Relaxed structures: FeCo2Pt5Ni2

In FeCo2Pt5Ni2, every Fe atom was replaced by Mn, Ru or Pd. Each began in the structure of FeCo2Pt5Ni2, and the atoms and the lattice relaxed within its symmetry.

FeCo2Pt5Ni2 (P2/m), spin-polarized, relaxed in r2SCAN:
{"group": "P2/m", "cell": {"a": 4.55, "b": 2.703, "c": 10.928, "beta": 95.63}, "sites": [["Co", "2n", 0.3141, 0.5, 0.4074], ["Fe", "1e", 0.5, 0.5, 0], ["Ni", "2n", 0.1029, 0.5, 0.8025], ["Pt", "1a", 0, 0, 0], ["Pt", "2m", 0.1891, 0, 0.6034], ["Pt", "2m", 0.3968, 0, 0.2024]]}

FeCo2Pt5Ni2 (P2/m), spin-polarized, relaxed in HSE06:
{"group": "P2/m", "cell": {"a": 4.57, "b": 2.795, "c": 10.986, "beta": 92.98}, "sites": [["Co", "2n", 0.2969, 0.5, 0.4006], ["Fe", "1e", 0.5, 0.5, 0], ["Ni", "2n", 0.093, 0.5, 0.7987], ["Pt", "1a", 0, 0, 0], ["Pt", "2m", 0.2006, 0, 0.6007], ["Pt", "2m", 0.4096, 0, 0.1971]]}

MnCo2Pt5Ni2 (P2/m), spin-polarized, relaxed in r2SCAN:
{"group": "P2/m", "cell": {"a": 4.554, "b": 2.726, "c": 10.954, "beta": 95.32}, "sites": [["Co", "2n", 0.3153, 0.5, 0.4083], ["Mn", "1e", 0.5, 0.5, 0], ["Ni", "2n", 0.0986, 0.5, 0.8016], ["Pt", "1a", 0, 0, 0], ["Pt", "2m", 0.1879, 0, 0.6029], ["Pt", "2m", 0.3961, 0, 0.2052]]}

RuCo2Pt5Ni2 (P2/m), spin-polarized, relaxed in r2SCAN (doubtful):
{"group": "P2/m", "cell": {"a": 4.614, "b": 2.691, "c": 10.983, "beta": 97.02}, "sites": [["Co", "2n", 0.3085, 0.5, 0.4067], ["Ni", "2n", 0.1055, 0.5, 0.8004], ["Pt", "1a", 0, 0, 0], ["Pt", "2m", 0.1943, 0, 0.6014], ["Pt", "2m", 0.3939, 0, 0.2053], ["Ru", "1e", 0.5, 0.5, 0]]}

RuCo2Pt5Ni2 (P2/m), spin-polarized, relaxed in HSE06 (doubtful):
{"group": "P2/m", "cell": {"a": 4.635, "b": 2.742, "c": 11.136, "beta": 95.04}, "sites": [["Co", "2n", 0.2924, 0.5, 0.4023], ["Ni", "2n", 0.1116, 0.5, 0.7993], ["Pt", "1a", 0, 0, 0], ["Pt", "2m", 0.2033, 0, 0.6001], ["Pt", "2m", 0.3912, 0, 0.2037], ["Ru", "1e", 0.5, 0.5, 0]]}
